Relaxed structures: ScNb2O6

The Sc and Nb atoms of ScNb2O6 were arranged in different patterns on the sites that they share. All patterns used one cell of 18 atoms with 6 of these sites, and the atoms and the lattice relaxed.

ScNb2O6 (P21/c), relaxed in PBEsol (VASP):
{"group": "P2_1/c", "cell": {"a": 7.848, "b": 4.759, "c": 5.667, "beta": 94.17}, "sites": [["Nb", "4e", 0.3275, 0.0069, 0.3452], ["O", "4e", 0.1093, 0.19, 0.3053], ["O", "4e", 0.2459, 0.7081, 0.5592], ["O", "4e", 0.4393, 0.194, 0.6447], ["Sc", "2a", 0, 0, 0]]}

ScNb2O6 (P21), relaxed in PBEsol (VASP):
{"group": "P2_1", "cell": {"a": 5.7, "b": 4.753, "c": 7.84, "beta": 94.58}, "sites": [["Nb", "2a", 0.2466, 0.0086, 0.9998], ["Nb", "2a", 0.4143, 0.5052, 0.6644], ["O", "2a", 0.037, 0.7069, 0.0925], ["O", "2a", 0.13, 0.3199, 0.575], ["O", "2a", 0.2277, 0.8028, 0.7819], ["O", "2a", 0.2882, 0.191, 0.2313], ["O", "2a", 0.3865, 0.7142, 0.4454], ["O", "2a", 0.457, 0.3012, 0.8989], ["Sc", "2a", 0.0809, 0.5053, 0.3345]]}

ScNb2O6 (P-1), relaxed in PBEsol (VASP):
{"group": "P-1", "cell": {"a": 4.778, "b": 5.697, "c": 7.798, "alpha": 84.95, "beta": 89.31, "gamma": 89.14}, "sites": [["Nb", "1c", 0, 0.5, 0], ["Nb", "1d", 0.5, 0, 0], ["Nb", "2i", 0.4971, 0.6739, 0.3379], ["O", "2i", 0.2033, 0.2108, 0.0912], ["O", "2i", 0.2034, 0.8649, 0.4301], ["O", "2i", 0.2037, 0.522, 0.7771], ["O", "2i", 0.2975, 0.7041, 0.1009], ["O", "2i", 0.3076, 0.3734, 0.4358], ["O", "2i", 0.312, 0.0351, 0.7694], ["Sc", "2i", 0.0031, 0.832, 0.6658]]}
